Relaxed structures: Mg2HgZn5Se8

A uniaxial stress strained Mg2HgZn5Se8 along [11-20]. Positive strain is tensile. Indices refer to the conventional cell of the ordered crystal (P3m1). The atoms and the rest of the lattice relaxed, so that the only stress is the imposed one.

Mg2HgZn5Se8 (P3m1), -1.5% uniaxial strain along [11-20], relaxed in HSE06:
{"group": "Cm", "cell": {"a": 7.161, "b": 4.048, "c": 27.1, "beta": 90.01}, "sites": [["Hg", "2a", 0.4944, 0.5, 0.8794], ["Mg", "2a", 0.3273, 0, 0.7421], ["Mg", "2a", 0.3354, 0, 0.1308], ["Se", "2a", 0.0089, 0, 0.3471], ["Se", "2a", 0.1656, 0.5, 0.0967], ["Se", "2a", 0.1678, 0.5, 0.5877], ["Se", "2a", 0.3238, 0, 0.8372], ["Se", "2a", 0.3367, 0, 0.226], ["Se", "2a", 0.3383, 0, 0.4674], ["Se", "2a", 0.4945, 0.5, 0.9765], ["Se", "2a", 0.497, 0.5, 0.708], ["Zn", "2a", 0.0057, 0, 0.256], ["Zn", "2a", 0.1635, 0.5, 0.0056], ["Zn", "2a", 0.1692, 0.5, 0.4967], ["Zn", "2a", 0.3399, 0, 0.3763], ["Zn", "2a", 0.4988, 0.5, 0.617]]}

Mg2HgZn5Se8 (P3m1), -1.5% uniaxial strain along [11-20], relaxed in PBEsol:
{"group": "Cm", "cell": {"a": 7.086, "b": 4.004, "c": 26.931, "beta": 90.01}, "sites": [["Hg", "2a", 0.4924, 0.5, 0.8803], ["Mg", "2a", 0.327, 0, 0.7415], ["Mg", "2a", 0.3354, 0, 0.1318], ["Se", "2a", 0.0101, 0, 0.3477], ["Se", "2a", 0.1655, 0.5, 0.0964], ["Se", "2a", 0.168, 0.5, 0.5867], ["Se", "2a", 0.3218, 0, 0.837], ["Se", "2a", 0.3377, 0, 0.2273], ["Se", "2a", 0.339, 0, 0.4672], ["Se", "2a", 0.4936, 0.5, 0.9771], ["Se", "2a", 0.4968, 0.5, 0.7061], ["Zn", "2a", 0.0068, 0, 0.2571], ["Zn", "2a", 0.1627, 0.5, 0.0058], ["Zn", "2a", 0.1699, 0.5, 0.4962], ["Zn", "2a", 0.3411, 0, 0.3767], ["Zn", "2a", 0.4989, 0.5, 0.6157]]}

Mg2HgZn5Se8 (P3m1), -1.5% uniaxial strain along [11-20], relaxed in r2SCAN:
{"group": "Cm", "cell": {"a": 7.123, "b": 4.026, "c": 27.047, "beta": 90.01}, "sites": [["Hg", "2a", 0.4942, 0.5, 0.8802], ["Mg", "2a", 0.3274, 0, 0.7412], ["Mg", "2a", 0.3353, 0, 0.1315], ["Se", "2a", 0.0091, 0, 0.3474], ["Se", "2a", 0.1654, 0.5, 0.0969], ["Se", "2a", 0.168, 0.5, 0.5869], ["Se", "2a", 0.3234, 0, 0.8363], ["Se", "2a", 0.3367, 0, 0.2267], ["Se", "2a", 0.3385, 0, 0.4672], ["Se", "2a", 0.4941, 0.5, 0.9774], ["Se", "2a", 0.4972, 0.5, 0.7067], ["Zn", "2a", 0.0057, 0, 0.2567], ["Zn", "2a", 0.1632, 0.5, 0.0062], ["Zn", "2a", 0.1694, 0.5, 0.4963], ["Zn", "2a", 0.3401, 0, 0.3766], ["Zn", "2a", 0.4989, 0.5, 0.6162]]}

Mg2HgZn5Se8 (P3m1), +1.5% uniaxial strain along [11-20], relaxed in HSE06:
{"group": "Cm", "cell": {"a": 7.075, "b": 4.172, "c": 26.939, "beta": 90.0}, "sites": [["Hg", "2a", 0.4942, 0.5, 0.8788], ["Mg", "2a", 0.1603, 0.5, 0.7418], ["Mg", "2a", 0.169, 0.5, 0.1303], ["Se", "2a", 0.0091, 0, 0.3474], ["Se", "2a", 0.1569, 0.5, 0.8376], ["Se", "2a", 0.1702, 0.5, 0.2261], ["Se", "2a", 0.1716, 0.5, 0.4677], ["Se", "2a", 0.3325, 0, 0.097], ["Se", "2a", 0.3343, 0, 0.5881], ["Se", "2a", 0.4946, 0.5, 0.9767], ["Se", "2a", 0.4967, 0.5, 0.7085], ["Zn", "2a", 0.0057, 0, 0.2557], ["Zn", "2a", 0.1735, 0.5, 0.376], ["Zn", "2a", 0.3302, 0, 0.0053], ["Zn", "2a", 0.3359, 0, 0.4965], ["Zn", "2a", 0.4986, 0.5, 0.6169]]}

Mg2HgZn5Se8 (P3m1), +1.5% uniaxial strain along [11-20], relaxed in PBEsol:
{"group": "Cm", "cell": {"a": 6.996, "b": 4.126, "c": 26.762, "beta": 90.02}, "sites": [["Hg", "2a", 0.4956, 0.5, 0.8796], ["Mg", "2a", 0.1603, 0.5, 0.7412], ["Mg", "2a", 0.1697, 0.5, 0.1313], ["Se", "2a", 0.0086, 0, 0.348], ["Se", "2a", 0.1578, 0.5, 0.8374], ["Se", "2a", 0.1692, 0.5, 0.2275], ["Se", "2a", 0.1709, 0.5, 0.4675], ["Se", "2a", 0.333, 0, 0.0967], ["Se", "2a", 0.334, 0, 0.5871], ["Se", "2a", 0.4953, 0.5, 0.9773], ["Se", "2a", 0.4969, 0.5, 0.7067], ["Zn", "2a", 0.0049, 0, 0.2567], ["Zn", "2a", 0.1728, 0.5, 0.3764], ["Zn", "2a", 0.3311, 0, 0.0055], ["Zn", "2a", 0.3351, 0, 0.4959], ["Zn", "2a", 0.4982, 0.5, 0.6156]]}

Mg2HgZn5Se8 (P3m1), +1.5% uniaxial strain along [11-20], relaxed in r2SCAN:
{"group": "Cm", "cell": {"a": 7.035, "b": 4.149, "c": 26.887, "beta": 90.01}, "sites": [["Hg", "2a", 0.4946, 0.5, 0.8796], ["Mg", "2a", 0.16, 0.5, 0.741], ["Mg", "2a", 0.1693, 0.5, 0.131], ["Se", "2a", 0.0092, 0, 0.3477], ["Se", "2a", 0.157, 0.5, 0.8367], ["Se", "2a", 0.1701, 0.5, 0.2268], ["Se", "2a", 0.1714, 0.5, 0.4675], ["Se", "2a", 0.3327, 0, 0.0972], ["Se", "2a", 0.3341, 0, 0.5873], ["Se", "2a", 0.4946, 0.5, 0.9776], ["Se", "2a", 0.4966, 0.5, 0.7072], ["Zn", "2a", 0.0057, 0, 0.2564], ["Zn", "2a", 0.1735, 0.5, 0.3763], ["Zn", "2a", 0.3303, 0, 0.0059], ["Zn", "2a", 0.3357, 0, 0.4961], ["Zn", "2a", 0.4984, 0.5, 0.6161]]}

Mg2HgZn5Se8 (P3m1), +3% uniaxial strain along [11-20], relaxed in HSE06:
{"group": "Cm", "cell": {"a": 7.03, "b": 4.233, "c": 26.855, "beta": 90.01}, "sites": [["Hg", "2a", 0.4879, 0.5, 0.8784], ["Mg", "2a", 0.1537, 0.5, 0.7417], ["Mg", "2a", 0.1714, 0.5, 0.1301], ["Se", "2a", 0.0187, 0, 0.3475], ["Se", "2a", 0.1464, 0.5, 0.8378], ["Se", "2a", 0.1738, 0.5, 0.2262], ["Se", "2a", 0.1767, 0.5, 0.4679], ["Se", "2a", 0.3316, 0, 0.0972], ["Se", "2a", 0.3353, 0, 0.5883], ["Se", "2a", 0.4889, 0.5, 0.9768], ["Se", "2a", 0.4934, 0.5, 0.7088], ["Zn", "2a", 0.0115, 0, 0.2555], ["Zn", "2a", 0.1809, 0.5, 0.3759], ["Zn", "2a", 0.3268, 0, 0.0051], ["Zn", "2a", 0.3389, 0, 0.4964], ["Zn", "2a", 0.4975, 0.5, 0.6169]]}

Mg2HgZn5Se8 (P3m1), +3% uniaxial strain along [11-20], relaxed in PBEsol:
{"group": "Cm", "cell": {"a": 6.95, "b": 4.187, "c": 26.678, "beta": 90.03}, "sites": [["Hg", "2a", 0.4869, 0.5, 0.8793], ["Mg", "2a", 0.1528, 0.5, 0.7411], ["Mg", "2a", 0.1727, 0.5, 0.1311], ["Se", "2a", 0.0198, 0, 0.3481], ["Se", "2a", 0.1452, 0.5, 0.8375], ["Se", "2a", 0.1741, 0.5, 0.2275], ["Se", "2a", 0.1769, 0.5, 0.4677], ["Se", "2a", 0.3324, 0, 0.0969], ["Se", "2a", 0.335, 0, 0.5873], ["Se", "2a", 0.4887, 0.5, 0.9774], ["Se", "2a", 0.4928, 0.5, 0.707], ["Zn", "2a", 0.0121, 0, 0.2565], ["Zn", "2a", 0.1816, 0.5, 0.3762], ["Zn", "2a", 0.327, 0, 0.0053], ["Zn", "2a", 0.3386, 0, 0.4958], ["Zn", "2a", 0.4967, 0.5, 0.6156]]}

Mg2HgZn5Se8 (P3m1), +3% uniaxial strain along [11-20], relaxed in r2SCAN:
{"group": "Cm", "cell": {"a": 6.989, "b": 4.21, "c": 26.804, "beta": 90.02}, "sites": [["Hg", "2a", 0.4874, 0.5, 0.8792], ["Mg", "2a", 0.1531, 0.5, 0.7409], ["Mg", "2a", 0.1718, 0.5, 0.1308], ["Se", "2a", 0.0195, 0, 0.3478], ["Se", "2a", 0.1456, 0.5, 0.8369], ["Se", "2a", 0.1742, 0.5, 0.2269], ["Se", "2a", 0.177, 0.5, 0.4677], ["Se", "2a", 0.3318, 0, 0.0974], ["Se", "2a", 0.3352, 0, 0.5875], ["Se", "2a", 0.4884, 0.5, 0.9777], ["Se", "2a", 0.493, 0.5, 0.7075], ["Zn", "2a", 0.012, 0, 0.2562], ["Zn", "2a", 0.1816, 0.5, 0.3761], ["Zn", "2a", 0.3265, 0, 0.0058], ["Zn", "2a", 0.339, 0, 0.496], ["Zn", "2a", 0.4972, 0.5, 0.616]]}

Mg2HgZn5Se8 (P3m1), +3% uniaxial strain along [11-20], other dimensions held, relaxed in HSE06:
{"group": "Cm", "cell": {"a": 7.119, "b": 4.233, "c": 27.02, "beta": 90.0}, "sites": [["Hg", "2a", 0.4922, 0.5, 0.8783], ["Mg", "2a", 0.1578, 0.5, 0.7418], ["Mg", "2a", 0.17, 0.5, 0.13], ["Se", "2a", 0.0123, 0, 0.3475], ["Se", "2a", 0.1534, 0.5, 0.8379], ["Se", "2a", 0.1714, 0.5, 0.2262], ["Se", "2a", 0.1732, 0.5, 0.4679], ["Se", "2a", 0.3323, 0, 0.097], ["Se", "2a", 0.3345, 0, 0.5883], ["Se", "2a", 0.4929, 0.5, 0.9767], ["Se", "2a", 0.4954, 0.5, 0.7089], ["Zn", "2a", 0.0074, 0, 0.2555], ["Zn", "2a", 0.1761, 0.5, 0.376], ["Zn", "2a", 0.3291, 0, 0.0051], ["Zn", "2a", 0.337, 0, 0.4965], ["Zn", "2a", 0.4982, 0.5, 0.617]]}

Mg2HgZn5Se8 (P3m1), +3% uniaxial strain along [11-20], other dimensions held, relaxed in PBEsol:
{"group": "Cm", "cell": {"a": 7.042, "b": 4.187, "c": 26.848, "beta": 90.0}, "sites": [["Hg", "2a", 0.4946, 0.5, 0.8791], ["Mg", "2a", 0.1581, 0.5, 0.7412], ["Mg", "2a", 0.1707, 0.5, 0.1309], ["Se", "2a", 0.0112, 0, 0.3481], ["Se", "2a", 0.1553, 0.5, 0.8378], ["Se", "2a", 0.1698, 0.5, 0.2275], ["Se", "2a", 0.1722, 0.5, 0.4677], ["Se", "2a", 0.3328, 0, 0.0968], ["Se", "2a", 0.3342, 0, 0.5874], ["Se", "2a", 0.4941, 0.5, 0.9773], ["Se", "2a", 0.496, 0.5, 0.707], ["Zn", "2a", 0.006, 0, 0.2565], ["Zn", "2a", 0.1746, 0.5, 0.3763], ["Zn", "2a", 0.3306, 0, 0.0053], ["Zn", "2a", 0.3357, 0, 0.4959], ["Zn", "2a", 0.4977, 0.5, 0.6157]]}

Mg2HgZn5Se8 (P3m1), +3% uniaxial strain along [11-20], other dimensions held, relaxed in r2SCAN:
{"group": "Cm", "cell": {"a": 7.08, "b": 4.21, "c": 26.969, "beta": 90.0}, "sites": [["Hg", "2a", 0.4927, 0.5, 0.8791], ["Mg", "2a", 0.1575, 0.5, 0.7409], ["Mg", "2a", 0.1703, 0.5, 0.1307], ["Se", "2a", 0.0125, 0, 0.3478], ["Se", "2a", 0.1535, 0.5, 0.837], ["Se", "2a", 0.1714, 0.5, 0.2269], ["Se", "2a", 0.1731, 0.5, 0.4677], ["Se", "2a", 0.3325, 0, 0.0973], ["Se", "2a", 0.3343, 0, 0.5876], ["Se", "2a", 0.4929, 0.5, 0.9775], ["Se", "2a", 0.4952, 0.5, 0.7076], ["Zn", "2a", 0.0074, 0, 0.2563], ["Zn", "2a", 0.1761, 0.5, 0.3762], ["Zn", "2a", 0.3293, 0, 0.0057], ["Zn", "2a", 0.3367, 0, 0.4961], ["Zn", "2a", 0.498, 0.5, 0.6161]]}
